Relaxed structures: Al7As3Sb4

In Al7As3Sb4, one As atom in 12 (site 2 of 3) was replaced by P or Se. All runs used one cell of 56 atoms, in which the atoms and the lattice relaxed.

P substituting for As (site 2 of 3) in Al7As3Sb4 (R3m), 1 in 12, relaxed in r2SCAN:
{"group": "R3m", "cell": {"a": 8.427, "c": 72.313}, "sites": [["Al", "3a", 0, 0, 0.0024], ["Al", "3a", 0, 0, 0.1403], ["Al", "3a", 0, 0, 0.2858], ["Al", "3a", 0, 0, 0.4303], ["Al", "3a", 0, 0, 0.5686], ["Al", "3a", 0, 0, 0.7198], ["Al", "3a", 0, 0, 0.852], ["Al", "9b", 0, 0.5, 0.7194], ["Al", "9b", 0.0002, 0.5001, 0.1411], ["Al", "9b", 0.0003, 0.5002, 0.2856], ["Al", "9b", 0.0011, 0.5005, 0.8518], ["Al", "9b", 0.1668, 0.3336, 0.9022], ["Al", "9b", 0.167, 0.334, 0.3359], ["Al", "9b", 0.17, 0.3399, 0.7638], ["As", "3a", 0, 0, 0.3962], ["As", "3a", 0, 0, 0.8179], ["As", "9b", 0.0013, 0.5006, 0.8177], ["As", "9b", 0.1667, 0.3334, 0.4404], ["As", "9b", 0.1674, 0.3348, 0.7297], ["P", "3a", 0, 0, 0.1071], ["Sb", "3a", 0, 0, 0.249], ["Sb", "3a", 0, 0, 0.5317], ["Sb", "3a", 0, 0, 0.6829], ["Sb", "3a", 0, 0, 0.9656], ["Sb", "9b", 0.0002, 0.5001, 0.6825], ["Sb", "9b", 0.0005, 0.5002, 0.2488], ["Sb", "9b", 0.1667, 0.3335, 0.8654], ["Sb", "9b", 0.1669, 0.3337, 0.2991]]}

P substituting for As (site 2 of 3) in Al7As3Sb4 (R3m), 1 in 12, relaxed in PBEsol:
{"group": "R3m", "cell": {"a": 8.409, "c": 72.121}, "sites": [["Al", "3a", 0, 0, 0.0024], ["Al", "3a", 0, 0, 0.1402], ["Al", "3a", 0, 0, 0.2858], ["Al", "3a", 0, 0, 0.4304], ["Al", "3a", 0, 0, 0.5685], ["Al", "3a", 0, 0, 0.7199], ["Al", "3a", 0, 0, 0.852], ["Al", "9b", 0, 0.5, 0.7194], ["Al", "9b", 0.0002, 0.5001, 0.1411], ["Al", "9b", 0.0004, 0.5002, 0.2856], ["Al", "9b", 0.0012, 0.5006, 0.8518], ["Al", "9b", 0.1668, 0.3336, 0.9022], ["Al", "9b", 0.1671, 0.3341, 0.3359], ["Al", "9b", 0.1702, 0.3403, 0.7639], ["As", "3a", 0, 0, 0.3962], ["As", "3a", 0, 0, 0.8179], ["As", "9b", 0.0014, 0.5007, 0.8176], ["As", "9b", 0.1668, 0.3336, 0.4403], ["As", "9b", 0.1674, 0.3349, 0.7297], ["P", "3a", 0, 0, 0.1071], ["Sb", "3a", 0, 0, 0.249], ["Sb", "3a", 0, 0, 0.5317], ["Sb", "3a", 0, 0, 0.683], ["Sb", "3a", 0, 0, 0.9656], ["Sb", "9b", 0.0002, 0.5001, 0.6826], ["Sb", "9b", 0.0006, 0.5003, 0.2488], ["Sb", "9b", 0.1667, 0.3335, 0.8654], ["Sb", "9b", 0.1669, 0.3338, 0.2992]]}

Se substituting for As (site 2 of 3) in Al7As3Sb4 (R3m), 1 in 12, relaxed in r2SCAN:
{"group": "R3m", "cell": {"a": 8.467, "c": 72.049}, "sites": [["Al", "3a", 0, 0, 0.0026], ["Al", "3a", 0, 0, 0.1418], ["Al", "3a", 0, 0, 0.2858], ["Al", "3a", 0, 0, 0.4301], ["Al", "3a", 0, 0, 0.5686], ["Al", "3a", 0, 0, 0.7197], ["Al", "3a", 0, 0, 0.852], ["Al", "9b", 0, 0.5, 0.0027], ["Al", "9b", 0.0003, 0.5001, 0.2857], ["Al", "9b", 0.0011, 0.5005, 0.8518], ["Al", "9b", 0.0147, 0.5074, 0.4301], ["Al", "9b", 0.1668, 0.3336, 0.9022], ["Al", "9b", 0.1673, 0.3346, 0.053], ["Al", "9b", 0.1677, 0.3353, 0.4746], ["As", "3a", 0, 0, 0.3961], ["As", "3a", 0, 0, 0.8178], ["As", "9b", 0.0004, 0.5002, 0.8175], ["As", "9b", 0.0023, 0.5012, 0.1071], ["As", "9b", 0.1674, 0.3347, 0.7295], ["Sb", "3a", 0, 0, 0.2489], ["Sb", "3a", 0, 0, 0.5316], ["Sb", "3a", 0, 0, 0.6827], ["Sb", "3a", 0, 0, 0.9656], ["Sb", "9b", 0.0003, 0.5002, 0.6826], ["Sb", "9b", 0.0004, 0.5002, 0.2487], ["Sb", "9b", 0.1667, 0.3335, 0.8652], ["Sb", "9b", 0.1668, 0.3335, 0.2991], ["Se", "3a", 0, 0, 0.1068]]}

Se substituting for As (site 2 of 3) in Al7As3Sb4 (R3m), 1 in 12, relaxed in PBEsol:
{"group": "R3m", "cell": {"a": 8.449, "c": 71.837}, "sites": [["Al", "3a", 0, 0, 0.0026], ["Al", "3a", 0, 0, 0.1418], ["Al", "3a", 0, 0, 0.2859], ["Al", "3a", 0, 0, 0.4301], ["Al", "3a", 0, 0, 0.5685], ["Al", "3a", 0, 0, 0.72], ["Al", "3a", 0, 0, 0.852], ["Al", "9b", 0.0004, 0.5002, 0.2857], ["Al", "9b", 0.0013, 0.5007, 0.8517], ["Al", "9b", 0.0141, 0.507, 0.4301], ["Al", "9b", 0.1668, 0.3336, 0.3361], ["Al", "9b", 0.1668, 0.3336, 0.9022], ["Al", "9b", 0.1673, 0.3345, 0.053], ["Al", "9b", 0.1676, 0.3352, 0.4747], ["As", "3a", 0, 0, 0.396], ["As", "3a", 0, 0, 0.8177], ["As", "9b", 0.0002, 0.5001, 0.8174], ["As", "9b", 0.0027, 0.5013, 0.1071], ["As", "9b", 0.1676, 0.3351, 0.7295], ["Sb", "3a", 0, 0, 0.2489], ["Sb", "3a", 0, 0, 0.5315], ["Sb", "3a", 0, 0, 0.6829], ["Sb", "3a", 0, 0, 0.9656], ["Sb", "9b", 0.0004, 0.5002, 0.6827], ["Sb", "9b", 0.0006, 0.5003, 0.2487], ["Sb", "9b", 0.1668, 0.3335, 0.8653], ["Sb", "9b", 0.1668, 0.3337, 0.2991], ["Se", "3a", 0, 0, 0.1068]]}
